SrMnF4 (I4/mcm)

This crystal was modelled from CaMnF4 (I4/mcm) by replacing Ca by Sr.

How was it computed?
We optimised the atoms and lattice with plane-wave PBE in our DFT code, keeping the symmetry. We then ran the hybrid HSE06 (our DFT code) and local-orbital PBEsol+U (SIESTA; U = 3.5 eV on Mn 3d) on the result. For comparison we relaxed it with the machine-learned potential CHGNet 0.3.0.

Computing times, on virtual CPUs of a shared Intel Xeon (Granite Rapids) server
Method | k-points | One run
PBE (our DFT code) | 7×7×7 | 2.3 min on 1 CPU
PBEsol+U (SIESTA) | 7×7×7 | not given
r2SCAN+rVV10 (our DFT code) | 7×7×7 | 2.5 min on 2 CPUs
HSE06 (our DFT code) | 4×4×4 | 86 s on 6 CPUs
CHGNet 0.3.0 | n/a | under 1 s on 1 CPU
One run is the wall time to compute the 12-atom cell from scratch, at fixed geometry with those k-points, plus any analysis of its bands, orbitals and charges, which differs between methods.

A machine-learned potential finds that this structure, once disturbed, distorts and gains at least 14 meV per atom. The formation energy's elemental references include antiferromagnetic fcc Mn. Bulk SrMnF4 was computed with parallel spins. At its relaxed geometry under PBE, the lower of two antiparallel starts ends within 15 meV per magnetic atom, so the true order is left open.

Where are the atoms?
data_SrMnF4
_symmetry_space_group_name_H-M 'I4/mcm'
_symmetry_Int_Tables_number 140
_cell_length_a 5.72
_cell_length_b 5.72
_cell_length_c 11.179
_cell_angle_alpha 90
_cell_angle_beta 90
_cell_angle_gamma 90
loop_
_atom_site_label
_atom_site_fract_x
_atom_site_fract_y
_atom_site_fract_z
F1 0.1896 0.3104 0.1235
Sr1 0 0 0.25
Mn1 0 0.5 0

Sr has 8 F at 2.52 Å; Mn has 4 F at 2.06 Å.

What does the calculation predict?
Property | Method and value
Band gap (eV) | PBE gives 1.86, HSE06 gives 4.80, PBEsol+U gives 3.30
Formation energy (eV/atom) | PBE gives −3.100
Spin moment per atom (μB) | PBE gives 0.83, HSE06 gives 0.83, PBEsol+U gives 0.83
Volume per atom (Å³) | PBE gives 15.24, CHGNet 0.3.0 gives 15.30
Harmonic-mean electron mass (m_e) | PBE gives 1.130

In PBE the valence edge is mainly Mn d and F p; the conduction edge is mainly Mn d.

What is known of its stability?
At 0 K, PBE finds it unstable against strain.